Relaxed structures: Rb2MnCl5Br

One point defect at a time was put into Rb2MnCl5Br: Mn vacancy; Cl-on-Br antisite. The perfect cell has 36 atoms. Its lattice was held, and the atoms relaxed.

Rb2MnCl5Br (I4mm), spin-polarized, relaxed in r2SCAN (VASP):
{"group": "I4mm", "cell": {"a": 7.094, "c": 9.925}, "sites": [["Br", "2a", 0, 0, 0.4954], ["Cl", "2a", 0, 0, 0.0173], ["Cl", "8c", 0.2274, 0.2274, 0.25], ["Mn", "2a", 0, 0, 0.2481], ["Rb", "4b", 0, 0.5, 0.4999]]}

Rb2MnCl5Br (I4mm), spin-polarized, relaxed in PBEsol (VASP):
{"group": "I4mm", "cell": {"a": 7.017, "c": 9.799}, "sites": [["Br", "2a", 0, 0, 0.4961], ["Cl", "2a", 0, 0, 0.0168], ["Cl", "8c", 0.2276, 0.2276, 0.25], ["Mn", "2a", 0, 0, 0.2479], ["Rb", "4b", 0, 0.5, 0.5]]}

A neutral Mn vacancy in Rb2MnCl5Br (I4mm), 36-atom cell, spin-polarized, relaxed in r2SCAN (VASP):
{"group": "I4mm", "cell": {"a": 10.032, "c": 19.851}, "sites": [["Br", "2a", 0, 0, 0.3545], ["Br", "2a", 0, 0, 0.7509], ["Br", "4b", 0, 0.5, 0.0009], ["Cl", "2a", 0, 0, 0.5167], ["Cl", "2a", 0, 0, 0.99], ["Cl", "4b", 0, 0.5, 0.2403], ["Cl", "8d", 0, 0.2275, 0.8737], ["Cl", "8d", 0, 0.2378, 0.3566], ["Cl", "8d", 0, 0.2714, 0.1249], ["Cl", "8d", 0, 0.2731, 0.6234], ["Mn", "2a", 0, 0, 0.8757], ["Mn", "4b", 0, 0.5, 0.1254], ["Rb", "8c", 0.2393, 0.2393, 0.4989], ["Rb", "8c", 0.2418, 0.2418, 0.7429]]}

A neutral Mn vacancy in Rb2MnCl5Br (I4mm), 36-atom cell, spin-polarized, relaxed in PBEsol (VASP):
{"group": "I4mm", "cell": {"a": 9.923, "c": 19.597}, "sites": [["Br", "2a", 0, 0, 0.3547], ["Br", "2a", 0, 0, 0.7506], ["Br", "4b", 0, 0.5, 0.0006], ["Cl", "2a", 0, 0, 0.5174], ["Cl", "2a", 0, 0, 0.9903], ["Cl", "4b", 0, 0.5, 0.2407], ["Cl", "8d", 0, 0.2277, 0.8737], ["Cl", "8d", 0, 0.2392, 0.3563], ["Cl", "8d", 0, 0.2714, 0.1249], ["Cl", "8d", 0, 0.273, 0.6233], ["Mn", "2a", 0, 0, 0.8758], ["Mn", "4b", 0, 0.5, 0.1255], ["Rb", "8c", 0.2387, 0.2387, 0.4991], ["Rb", "8c", 0.2413, 0.2413, 0.7428]]}

A neutral Cl-on-Br antisite in Rb2MnCl5Br (I4mm), 36-atom cell, spin-polarized, relaxed in r2SCAN (VASP):
{"group": "I4mm", "cell": {"a": 10.032, "c": 19.851}, "sites": [["Br", "2a", 0, 0, 0.7521], ["Br", "4b", 0, 0.5, 0.0025], ["Cl", "2a", 0, 0, 0.2592], ["Cl", "2a", 0, 0, 0.4895], ["Cl", "2a", 0, 0, 0.9911], ["Cl", "4b", 0, 0.5, 0.2415], ["Cl", "8d", 0, 0.2275, 0.8746], ["Cl", "8d", 0, 0.2276, 0.3743], ["Cl", "8d", 0, 0.2723, 0.1254], ["Cl", "8d", 0, 0.2727, 0.6251], ["Mn", "2a", 0, 0, 0.3745], ["Mn", "2a", 0, 0, 0.8756], ["Mn", "4b", 0, 0.5, 0.1262], ["Rb", "8c", 0.2472, 0.2472, 0.2499], ["Rb", "8c", 0.2496, 0.2496, 0.9997]]}

A neutral Cl-on-Br antisite in Rb2MnCl5Br (I4mm), 36-atom cell, spin-polarized, relaxed in PBEsol (VASP):
{"group": "I4mm", "cell": {"a": 9.923, "c": 19.597}, "sites": [["Br", "2a", 0, 0, 0.7517], ["Br", "4b", 0, 0.5, 0.0022], ["Cl", "2a", 0, 0, 0.2589], ["Cl", "2a", 0, 0, 0.4897], ["Cl", "2a", 0, 0, 0.9913], ["Cl", "4b", 0, 0.5, 0.2417], ["Cl", "8d", 0, 0.2277, 0.8747], ["Cl", "8d", 0, 0.2278, 0.3742], ["Cl", "8d", 0, 0.2721, 0.1254], ["Cl", "8d", 0, 0.2725, 0.6251], ["Mn", "2a", 0, 0, 0.3744], ["Mn", "2a", 0, 0, 0.8756], ["Mn", "4b", 0, 0.5, 0.1263], ["Rb", "8c", 0.2473, 0.2473, 0.25], ["Rb", "8c", 0.2497, 0.2497, 0.9997]]}
